Relaxed structures: ScGaO3

The Ga and Sc atoms of ScGaO3 were arranged in different patterns on the sites that they share. All patterns used one cell of 20 atoms with 8 of these sites, and the atoms and the lattice relaxed.

ScGaO3 (R32), relaxed in PBEsol (VASP):
{"group": "R32", "cell": {"a": 5.158, "c": 27.81}, "sites": [["Ga", "6c", 0, 0, 0.3046], ["Ga", "6c", 0, 0, 0.4478], ["O", "9d", 0, 0.3124, 0], ["O", "9e", 0, 0.2907, 0.5], ["O", "18f", 0.0185, 0.7065, 0.251], ["Sc", "6c", 0, 0, 0.0539], ["Sc", "6c", 0, 0, 0.1985]]}

ScGaO3 (R-3), R-3 order with 38% unlike pairs, relaxed in PBEsol (VASP):
{"group": "R-3", "cell": {"a": 5.161, "c": 27.716}, "sites": [["Ga", "6c", 0, 0, 0.3239], ["Ga", "6c", 0, 0, 0.4267], ["O", "18f", 0.0169, 0.7112, 0.3739], ["O", "18f", 0.0177, 0.3124, 0.1242], ["Sc", "6c", 0, 0, 0.0705], ["Sc", "6c", 0, 0, 0.1799]]}

ScGaO3 (R-3), R-3 order with 25% unlike pairs, relaxed in PBEsol (VASP):
{"group": "R-3", "cell": {"a": 5.165, "c": 13.822}, "sites": [["Ga", "6c", 0, 0, 0.1476], ["O", "18f", 0.0151, 0.706, 0.7525], ["Sc", "6c", 0, 0, 0.359]]}
